Relaxed structures: Zr4Nb2C3N3

A uniaxial stress strained Zr4Nb2C3N3 along [11-20]. Positive strain is tensile. The atoms and the rest of the lattice relaxed, so that the only stress is the imposed one.

Zr4Nb2C3N3 (P-3m1), +1.2% uniaxial strain along [11-20], relaxed in PBEsol (VASP):
{"group": "C2/m", "cell": {"a": 5.553, "b": 3.251, "c": 15.703, "beta": 90.14}, "sites": [["C", "2c", 0, 0, 0.5], ["C", "4i", 0.1668, 0.5, 0.8287], ["N", "2a", 0, 0, 0], ["N", "4i", 0.1668, 0.5, 0.3293], ["Nb", "4i", 0.0005, 0, 0.7519], ["Zr", "4i", 0.1665, 0.5, 0.5847], ["Zr", "4i", 0.167, 0.5, 0.0871]]}

Zr4Nb2C3N3 (P-3m1), +2.4% uniaxial strain along [11-20], relaxed in PBEsol (VASP):
{"group": "C2/m", "cell": {"a": 5.541, "b": 3.29, "c": 15.645, "beta": 90.26}, "sites": [["C", "2c", 0, 0, 0.5], ["C", "4i", 0.1669, 0.5, 0.8287], ["N", "2a", 0, 0, 0], ["N", "4i", 0.167, 0.5, 0.3294], ["Nb", "4i", 0.001, 0, 0.7519], ["Zr", "4i", 0.1662, 0.5, 0.5849], ["Zr", "4i", 0.1675, 0.5, 0.0872]]}

Zr4Nb2C3N3 (P-3m1), +3.6% uniaxial strain along [11-20], relaxed in PBEsol (VASP):
{"group": "C2/m", "cell": {"a": 5.529, "b": 3.329, "c": 15.588, "beta": 90.36}, "sites": [["C", "2c", 0, 0, 0.5], ["C", "4i", 0.167, 0.5, 0.8287], ["N", "2a", 0, 0, 0], ["N", "4i", 0.1671, 0.5, 0.3295], ["Nb", "4i", 0.0015, 0, 0.7518], ["Zr", "4i", 0.1659, 0.5, 0.5852], ["Zr", "4i", 0.168, 0.5, 0.0872]]}

Zr4Nb2C3N3 (P-3m1), +3.6% uniaxial strain along [11-20], other dimensions held, relaxed in PBEsol (VASP):
{"group": "C2/m", "cell": {"a": 5.565, "b": 3.329, "c": 15.759, "beta": 90.0}, "sites": [["C", "2c", 0, 0, 0.5], ["C", "4i", 0.167, 0.5, 0.8287], ["N", "2a", 0, 0, 0], ["N", "4i", 0.1671, 0.5, 0.3295], ["Nb", "4i", 0.002, 0, 0.7521], ["Zr", "4i", 0.1655, 0.5, 0.5848], ["Zr", "4i", 0.1684, 0.5, 0.0874]]}
